Relaxed structures: Ag2InGaO4

The Ga and In atoms of Ag2InGaO4 were arranged in different patterns on the sites that they share. All patterns used one cell of 24 atoms with 6 of these sites, and the atoms and the lattice relaxed.

Ag2InGaO4 (P-3m1), relaxed in PBEsol (VASP):
{"group": "P-3m1", "cell": {"a": 3.13, "c": 12.501}, "sites": [["Ag", "2d", "1/3", "2/3", 0.2577], ["Ga", "1b", 0, 0, 0.5], ["In", "1a", 0, 0, 0], ["O", "2d", "1/3", "2/3", 0.0926], ["O", "2d", "1/3", "2/3", 0.4234]]}

Ag2InGaO4 (P-3m1), relaxed in WC (GPAW):
{"group": "P-3m1", "cell": {"a": 3.133, "c": 12.52}, "sites": [["Ag", "2d", "1/3", "2/3", 0.257], ["Ga", "1b", 0, 0, 0.5], ["In", "1a", 0, 0, 0], ["O", "2d", "1/3", "2/3", 0.0918], ["O", "2d", "1/3", "2/3", 0.4227]]}

Ag2InGaO4 (P-31m), relaxed in PBEsol (VASP):
{"group": "P-31m", "cell": {"a": 5.426, "c": 12.439}, "sites": [["Ag", "6k", 0, 0.3318, 0.7475], ["Ga", "1a", 0, 0, 0], ["Ga", "2d", "1/3", "2/3", 0.5], ["In", "1b", 0, 0, 0.5], ["In", "2c", "1/3", "2/3", 0], ["O", "6k", 0, 0.3103, 0.9135], ["O", "6k", 0, 0.356, 0.5814]]}

Ag2InGaO4 (P312), relaxed in PBEsol (VASP):
{"group": "P312", "cell": {"a": 5.428, "c": 12.446}, "sites": [["Ag", "6l", 0.327, 0.0091, 0.7476], ["Ga", "1a", 0, 0, 0], ["Ga", "1b", 0, 0, 0.5], ["Ga", "1f", "2/3", "1/3", 0.5], ["In", "1c", "1/3", "2/3", 0], ["In", "1d", "1/3", "2/3", 0.5], ["In", "1e", "2/3", "1/3", 0], ["O", "6l", 0.0002, 0.3107, 0.9136], ["O", "6l", 0.3336, 0.0224, 0.5813]]}

Ag2InGaO4 (P312), relaxed in WC (GPAW):
{"group": "P312", "cell": {"a": 5.435, "c": 12.474}, "sites": [["Ag", "6l", 0.3273, 0.0088, 0.7478], ["Ga", "1a", 0, 0, 0], ["Ga", "1b", 0, 0, 0.5], ["Ga", "1f", "2/3", "1/3", 0.5], ["In", "1c", "1/3", "2/3", 0], ["In", "1d", "1/3", "2/3", 0.5], ["In", "1e", "2/3", "1/3", 0], ["O", "6l", 0.0002, 0.3133, 0.9136], ["O", "6l", 0.3335, 0.0202, 0.5817]]}
